Crystal record: Pd4Ag3Al (I4/mmm)

Pd4Ag3Al was derived from Pd4Zn3Al (I4/mmm) by replacing Zn by Ag.

Method
The geometry is from r2SCAN (500 eV cutoff) under symmetry constraints. Values from the hybrid HSE06, PBEsol and the machine-learned potential MACE-MPA-0 follow a separate relaxation.

Computing times, on virtual CPUs of a shared AMD EPYC server
Method | k-points | One run
r2SCAN | 8×8×8 | 57 s on 1 CPU
PBEsol | 8×8×8 | 30 s on 1 CPU
r2SCAN+SOC | 8×8×8 | 72 s on 2 CPUs
HSE06 | 7×7×7 | 33 s on 8 CPUs
MACE-MPA-0 | n/a | under 1 s on 1 CPU
PBEsol+DMFT (w2dynamics) | 8×8×8 | not given
One run is the wall time to compute the 8-atom cell from scratch, at fixed geometry with those k-points, plus any analysis of its bands, orbitals and charges, which differs between methods. DMFT's k-points and times are for primitive cells, which can have fewer atoms, and one run covers its bands and all the iterations of its loop.

The cell's proportions changed by 31% as it relaxed. HSE06 tends to make a metal's bands too wide and its moments too large, so a GGA is often nearer to measurement. The density of states is a broadened average over interpolated bands, and can be 20% or more from the value at the Fermi level itself.

Properties
Property | r2SCAN | HSE06 | PBEsol | MACE-MPA-0
Formation energy (eV/atom) | −0.331 | −0.427 | −0.320 | −0.305
Volume per atom (Å³) | 15.56 | 15.72 | 15.16 | 16.11
Bulk modulus (GPa) | n/a | n/a | 160 | 122
Density of states at E_F (states/eV per atom) | 0.22 | 0.22 | 0.21 | n/a
Shear modulus (GPa) | n/a | n/a | 47 | 38
Debye temperature from elasticity (K) | n/a | n/a | 284 | 259
Highest phonon at Γ (cm⁻¹) | n/a | 233 | 248 | 209

It has no band gap in r2SCAN. It has none in HSE06 either. Dynamical mean-field theory (PBEsol+DMFT in w2dynamics; U = 5.1 eV and J = 0.7 eV on Pd d) describes the paramagnet at 600 K. Such results depend on U and J. The paramagnet is a Fermi liquid. It has a mass enhancement of 1.0 and no large unscreened d moment.

Stability
At 0 K, PBEsol finds no imaginary vibration at the zone centre.

Structure
Tetragonal, I4/mmm (No. 139), with a = 4.227 Å, c = 13.940 Å
Al 2b (0, 0, 1/2)
Ag 2a (0, 0, 0), 4e (0, 0, 0.2497)
Pd 8g (0, 1/2, 0.1165)